Relaxed structures: ScTaGa2Si2

Films of ScTaGa2Si2 with (100) faces were cut to different thicknesses. Each has the bulk's composition, and bare surfaces. Indices refer to the conventional cell of the ordered crystal (C2). The in-plane lattice was held at the bulk's, and all atoms relaxed.

The (100) surface of ScTaGa2Si2 (C2), 4.5 Å film, relaxed in PBE (GPAW):
12
Lattice="5.1521 0 0 0 8.6766 0 0 0 15.2355" pbc="T T F"
Ga 3.897 2.785 6.135
Ga 0.523 4.828 6.07
Sc 1.352 1.975 6.399
Si 3.548 6.254 6.624
Si 1.638 7.999 6.843
Ta 4.215 0.019 7.221
Ta 2.497 4.357 8.015
Si 5.074 3.661 8.393
Si 3.164 1.916 8.611
Sc 0.208 6.313 8.837
Ga 2.814 7.124 9.1
Ga 1.036 0.49 9.166

The (100) surface of ScTaGa2Si2 (C2), 6.7 Å film, relaxed in PBE (GPAW) (doubtful: the cell's symmetry or starting geometry may have kept it from a lower structure):
18
Lattice="5.1521 0 0 0 8.6766 0 0 0 17.4711" pbc="T T F"
Sc 1.465 1.938 6.349
Ga 1 4.753 6.371
Si 1.318 7.934 6.354
Ga 4.025 2.836 6.636
Ta 3.935 8.623 6.635
Si 3.178 6.126 6.804
Ga 0.181 0.803 8.736
Si 2.757 1.531 8.736
Si 0.181 3.694 8.736
Ta 2.757 4.305 8.736
Sc 0.181 6.539 8.736
Ga 2.757 7.644 8.736
Si 2.336 6.126 10.667
Ga 1.489 2.836 10.836
Ta 1.579 8.623 10.836
Sc 4.049 1.938 11.122
Ga 4.514 4.753 11.1
Si 4.196 7.934 11.117

The (100) surface of ScTaGa2Si2 (C2), 8.9 Å film, relaxed in PBE (GPAW):
24
Lattice="5.1521 0 0 0 8.6766 0 0 0 19.7067" pbc="T T F"
Ga 1.386 4.571 5.955
Sc 1.43 1.917 6.38
Ga 3.958 2.806 6.43
Si 1.287 8.003 6.376
Ta 3.92 8.67 6.791
Si 2.933 6.314 6.946
Si 0.17 3.694 8.352
Sc 0.265 6.464 8.463
Ta 2.749 4.291 8.597
Si 2.878 1.509 8.762
Ga 0.29 0.738 8.878
Ga 2.9 7.421 9.168
Ga 1.416 3.082 10.538
Ga 4.027 5.077 10.829
Si 1.439 5.847 10.944
Ta 1.568 8.629 11.11
Sc 4.052 2.126 11.244
Si 4.146 8.032 11.354
Si 1.383 1.975 12.761
Ta 0.397 4.331 12.915
Si 3.029 3.664 13.331
Sc 2.886 6.256 13.327
Ga 0.358 7.145 13.277
Ga 2.931 0.232 13.751
